Relaxed structures: Sr2Au3Ga6

One point defect at a time was put into Sr2Au3Ga6: Ga vacancy (4-fold site); Ga vacancy (3-fold site); Sr vacancy. The perfect cell has 33 atoms. Its lattice was held, and the atoms relaxed.

A neutral Ga vacancy (4-fold site) in Sr2Au3Ga6 (P31m), 33-atom cell, relaxed in r2SCAN:
32
Lattice="3.9376 -6.82 -4.3695 -7.8751 0 -4.3695 3.9376 6.82 -4.3695" pbc="T T T"
Au -1.447 -2.445 -10.992
Au -1.447 2.445 -10.992
Au 2.856 0 -10.904
Sr -0.118 -4.587 -8.739
Sr 3.957 -2.252 -8.747
Ga -0.781 -1.296 -8.722
Ga 1.42 0 -8.699
Ga -0.781 1.296 -8.722
Sr 3.957 2.252 -8.747
Sr -0.118 4.587 -8.739
Au -5.037 0 -6.576
Ga -2.747 -4.757 -6.532
Au 2.483 -4.355 -6.515
Au -1.476 -2.508 -6.542
Ga 1.186 -2.115 -6.544
Ga -2.441 0 -6.467
Au 2.859 0 -6.55
Ga 5.462 0 -6.478
Ga 1.186 2.115 -6.544
Au -1.476 2.508 -6.542
Au 2.483 4.355 -6.515
Ga -2.747 4.757 -6.532
Ga 3.617 -5.592 -4.394
Sr 3.919 -2.294 -4.364
Ga -0.791 -1.295 -4.374
Ga 1.417 0 -4.402
Ga -0.791 1.295 -4.374
Sr 3.919 2.294 -4.364
Ga 3.617 5.592 -4.394
Ga -2.404 0 -2.303
Ga 1.2 -2.104 -2.216
Ga 1.2 2.104 -2.216

A neutral Ga vacancy (4-fold site) in Sr2Au3Ga6 (P31m), 33-atom cell, relaxed in PBEsol:
32
Lattice="3.912 -6.7759 -4.3443 -7.8241 0 -4.3443 3.912 6.7759 -4.3443" pbc="T T T"
Au -1.438 -2.447 -10.929
Au 2.837 0 -10.855
Au -1.438 2.447 -10.929
Sr -0.112 -4.561 -8.683
Ga -0.776 -1.296 -8.678
Ga 1.426 0 -8.656
Ga -0.776 1.296 -8.678
Sr -0.112 4.561 -8.683
Ga -2.729 -4.731 -6.49
Au 2.467 -4.318 -6.472
Au -1.47 -2.494 -6.506
Ga 1.175 -2.095 -6.506
Au -5.011 0 -6.515
Au 2.856 0 -6.519
Ga 5.446 0 -6.478
Ga 1.175 2.095 -6.506
Au -1.47 2.494 -6.506
Au 2.467 4.318 -6.472
Ga -2.729 4.731 -6.49
Ga -2.428 0 -6.431
Ga 3.568 -5.548 -4.364
Sr 0.016 -4.534 -4.353
Ga 1.425 0 -4.376
Sr 0.016 4.534 -4.353
Ga 3.568 5.548 -4.364
Sr 3.897 -2.269 -4.343
Ga -0.787 -1.294 -4.344
Ga -0.787 1.294 -4.344
Sr 3.897 2.269 -4.343
Ga -2.387 0 -2.257
Ga 1.192 -2.081 -2.208
Ga 1.192 2.081 -2.208

A neutral Ga vacancy (3-fold site) in Sr2Au3Ga6 (P31m), 33-atom cell, relaxed in r2SCAN:
32
Lattice="3.9376 -6.82 -4.3695 -7.8751 0 -4.3695 3.9376 6.82 -4.3695" pbc="T T T"
Au -1.483 -2.539 -10.928
Au 2.445 0 -10.934
Au -1.483 2.539 -10.928
Ga -0.702 -1.304 -8.779
Ga -0.702 1.304 -8.779
Sr 0.009 -4.594 -8.676
Sr -3.917 -2.248 -8.739
Sr -3.917 2.248 -8.739
Sr 0.009 4.594 -8.676
Ga 1.475 0 -8.601
Ga -2.797 -4.591 -6.571
Au 2.557 -4.256 -6.555
Au -1.419 -2.448 -6.553
Au -4.914 0 -6.587
Ga 5.511 0 -6.572
Au -1.419 2.448 -6.553
Au 2.557 4.256 -6.555
Ga -2.797 4.591 -6.571
Ga 1.19 -2.06 -6.526
Ga -2.374 0 -6.509
Au 2.932 0 -6.531
Ga 1.19 2.06 -6.526
Ga -6.403 0 -4.527
Ga 3.229 -5.515 -4.356
Sr 0.011 -4.584 -4.432
Ga 1.506 0 -4.363
Sr 0.011 4.584 -4.432
Ga 3.229 5.515 -4.356
Ga -0.71 -1.285 -4.344
Ga -0.71 1.285 -4.344
Ga 1.211 -2.039 -2.188
Ga 1.211 2.039 -2.188

A neutral Ga vacancy (3-fold site) in Sr2Au3Ga6 (P31m), 33-atom cell, relaxed in PBEsol:
32
Lattice="3.912 -6.7759 -4.3443 -7.8241 0 -4.3443 3.912 6.7759 -4.3443" pbc="T T T"
Au -1.483 -2.52 -10.866
Au 2.543 0 -10.867
Au -1.483 2.52 -10.866
Sr -3.898 -2.243 -8.684
Ga -0.713 -1.301 -8.72
Ga -0.713 1.301 -8.72
Sr -3.898 2.243 -8.684
Sr 0.016 -4.559 -8.632
Ga 1.472 0 -8.583
Sr 0.016 4.559 -8.632
Ga -2.78 -4.602 -6.535
Au 2.532 -4.232 -6.516
Au -1.419 -2.455 -6.515
Ga 1.18 -2.048 -6.485
Au -4.88 0 -6.541
Ga -2.348 0 -6.491
Au 2.906 0 -6.497
Ga 5.473 0 -6.526
Ga 1.18 2.048 -6.485
Au -1.419 2.455 -6.515
Au 2.532 4.232 -6.516
Ga -2.78 4.602 -6.535
Ga -6.348 0 -4.464
Sr 0.008 -4.555 -4.405
Sr 0.008 4.555 -4.405
Ga 3.194 -5.478 -4.339
Ga -0.715 -1.284 -4.319
Ga 1.501 0 -4.337
Ga -0.715 1.284 -4.319
Ga 3.194 5.478 -4.339
Ga 1.201 -2.023 -2.178
Ga 1.201 2.023 -2.178

A neutral Sr vacancy in Sr2Au3Ga6 (P31m), 33-atom cell, relaxed in r2SCAN:
{"group": "R3", "cell": {"a": 13.64, "c": 13.109}, "sites": [["Au", "9b", 0.2106, 0.454, 0.5012], ["Au", "9b", 0.2106, 0.4537, 0.83], ["Au", "9b", 0.2118, 0.0916, 0.5022], ["Ga", "9b", 0.1018, 0.5645, 0.5023], ["Ga", "9b", 0.1018, 0.8732, 0.1684], ["Ga", "9b", 0.1031, 0.8738, 0.4956], ["Ga", "9b", 0.1179, 0.7102, 0.666], ["Ga", "9b", 0.123, 0.7218, 0.3353], ["Ga", "9b", 0.1369, 0.7127, 0.9989], ["Sr", "3a", 0, 0, 0.0011], ["Sr", "3a", 0, 0, 0.6663], ["Sr", "9b", 0.0001, 0.3346, 0.6666]]}

A neutral Sr vacancy in Sr2Au3Ga6 (P31m), 33-atom cell, relaxed in PBEsol:
{"group": "R3", "cell": {"a": 13.552, "c": 13.033}, "sites": [["Au", "9b", 0.2099, 0.4545, 0.8346], ["Au", "9b", 0.2101, 0.4545, 0.163], ["Au", "9b", 0.2113, 0.0903, 0.8359], ["Ga", "9b", 0.101, 0.5648, 0.835], ["Ga", "9b", 0.1013, 0.8718, 0.5005], ["Ga", "9b", 0.1025, 0.8727, 0.8306], ["Ga", "9b", 0.1191, 0.713, 0.9992], ["Ga", "9b", 0.124, 0.7237, 0.6687], ["Ga", "9b", 0.1376, 0.7153, 0.3323], ["Sr", "3a", 0, 0, 0.0004], ["Sr", "3a", 0, 0, 0.3338], ["Sr", "9b", 0.0015, 0.3338, 0.3333]]}
